Relaxed structures: Mo4SSe7

In Mo4SSe7, one Se atom in 21 (site 4 of 7) was replaced by As, Sb or Te. All runs used one cell of 36 atoms, in which the atoms and the lattice relaxed.

As substituting for Se (site 4 of 7) in Mo4SSe7 (P3m1), 1 in 21, relaxed in PBE+D3(BJ) (VASP):
{"group": "P31m", "cell": {"a": 5.654, "c": 25.082}, "sites": [["As", "1a", 0, 0, 0.9451], ["Mo", "1a", 0, 0, 0.1254], ["Mo", "1a", 0, 0, 0.6244], ["Mo", "2b", "1/3", "2/3", 0.1249], ["Mo", "2b", "1/3", "2/3", 0.6244], ["Mo", "3c", 0, 0.3333, 0.3699], ["Mo", "3c", 0, 0.3337, 0.8783], ["S", "1a", 0, 0, 0.3095], ["S", "2b", "1/3", "2/3", 0.3096], ["Se", "1a", 0, 0, 0.4374], ["Se", "1a", 0, 0, 0.8116], ["Se", "2b", "1/3", "2/3", 0.4374], ["Se", "2b", "1/3", "2/3", 0.8108], ["Se", "2b", "1/3", "2/3", 0.9446], ["Se", "3c", 0, 0.3311, 0.0583], ["Se", "3c", 0, 0.3332, 0.6915], ["Se", "3c", 0, 0.3334, 0.5575], ["Se", "3c", 0, 0.334, 0.1922]]}

Sb substituting for Se (site 4 of 7) in Mo4SSe7 (P3m1), 1 in 21, spin-polarized, relaxed in PBE+D3(BJ) (VASP):
{"group": "P31m", "cell": {"a": 5.653, "c": 25.369}, "sites": [["Mo", "1a", 0, 0, 0.1287], ["Mo", "1a", 0, 0, 0.6227], ["Mo", "2b", "1/3", "2/3", 0.129], ["Mo", "2b", "1/3", "2/3", 0.6228], ["Mo", "3c", 0, 0.3333, 0.3709], ["Mo", "3c", 0, 0.3354, 0.8734], ["S", "1a", 0, 0, 0.3113], ["S", "2b", "1/3", "2/3", 0.3113], ["Sb", "1a", 0, 0, 0.9522], ["Se", "1a", 0, 0, 0.4377], ["Se", "1a", 0, 0, 0.8086], ["Se", "2b", "1/3", "2/3", 0.4377], ["Se", "2b", "1/3", "2/3", 0.8067], ["Se", "2b", "1/3", "2/3", 0.9401], ["Se", "3c", 0, 0.3329, 0.1952], ["Se", "3c", 0, 0.3331, 0.6891], ["Se", "3c", 0, 0.3334, 0.5566], ["Se", "3c", 0, 0.3338, 0.0627]]}

Te substituting for Se (site 4 of 7) in Mo4SSe7 (P3m1), 1 in 21, relaxed in PBE+D3(BJ) (VASP):
{"group": "P31m", "cell": {"a": 5.662, "c": 25.412}, "sites": [["Mo", "1a", 0, 0, 0.1294], ["Mo", "1a", 0, 0, 0.6226], ["Mo", "2b", "1/3", "2/3", 0.1299], ["Mo", "2b", "1/3", "2/3", 0.6226], ["Mo", "3c", 0, 0.3333, 0.3713], ["Mo", "3c", 0, 0.3378, 0.8728], ["S", "1a", 0, 0, 0.3119], ["S", "2b", "1/3", "2/3", 0.3118], ["Se", "1a", 0, 0, 0.4379], ["Se", "1a", 0, 0, 0.8081], ["Se", "2b", "1/3", "2/3", 0.4379], ["Se", "2b", "1/3", "2/3", 0.8064], ["Se", "2b", "1/3", "2/3", 0.9393], ["Se", "3c", 0, 0.3327, 0.1958], ["Se", "3c", 0, 0.3331, 0.6887], ["Se", "3c", 0, 0.3334, 0.5566], ["Se", "3c", 0, 0.335, 0.0637], ["Te", "1a", 0, 0, 0.9476]]}
